Relaxed structures: MnBi

Films of MnBi with (10-10) faces were cut to different thicknesses. Each has the bulk's composition, and bare surfaces. The in-plane lattice was held at the bulk's, and all atoms relaxed.

MnBi (P63/mmc), spin-polarized, relaxed in PBE (VASP):
{"group": "P6_3/mmc", "cell": {"a": 4.314, "c": 5.749}, "sites": [["Bi", "2d", "1/3", "2/3", 0.75], ["Mn", "2a", 0, 0, 0]]}

The (10-10) surface of MnBi (P63/mmc), 7.5 Å film, spin-polarized, relaxed in PBE (VASP):
8
Lattice="4.3145 0 0 0 5.7494 0 0 0 19.2275" pbc="T T F"
Bi 0 4.312 6.491
Mn 2.157 2.945 7.77
Mn 2.157 5.679 7.77
Bi 0 1.437 8.847
Bi 2.157 4.312 10.38
Mn 0 0.07 11.458
Mn 0 2.804 11.458
Bi 2.157 1.437 12.736

The (10-10) surface of MnBi (P63/mmc), 11.2 Å film, spin-polarized, relaxed in PBE (VASP):
12
Lattice="4.3145 0 0 0 5.7494 0 0 0 22.9639" pbc="T T F"
Bi 0 4.312 6.51
Mn 2.157 2.931 7.75
Mn 2.157 5.693 7.75
Bi 0 1.437 8.907
Bi 2.157 4.312 10.289
Mn 0 0 11.482
Mn 0 2.875 11.482
Bi 2.157 1.437 12.675
Bi 0 4.312 14.057
Mn 2.157 0.057 15.214
Mn 2.157 2.818 15.214
Bi 0 1.437 16.454

The (10-10) surface of MnBi (P63/mmc), 14.9 Å film, spin-polarized, relaxed in PBE (VASP):
16
Lattice="4.3145 0 0 0 5.7494 0 0 0 26.7004" pbc="T T F"
Bi 0 4.312 6.515
Mn 2.157 2.934 7.755
Mn 2.157 5.69 7.755
Bi 0 1.437 8.898
Bi 2.157 4.312 10.288
Mn 0 0.009 11.466
Mn 0 2.865 11.466
Bi 2.157 1.437 12.719
Bi 0 4.312 13.981
Mn 2.157 2.884 15.235
Mn 2.157 5.74 15.235
Bi 0 1.437 16.413
Bi 2.157 4.312 17.803
Mn 0 0.06 18.946
Mn 0 2.815 18.946
Bi 2.157 1.437 20.186
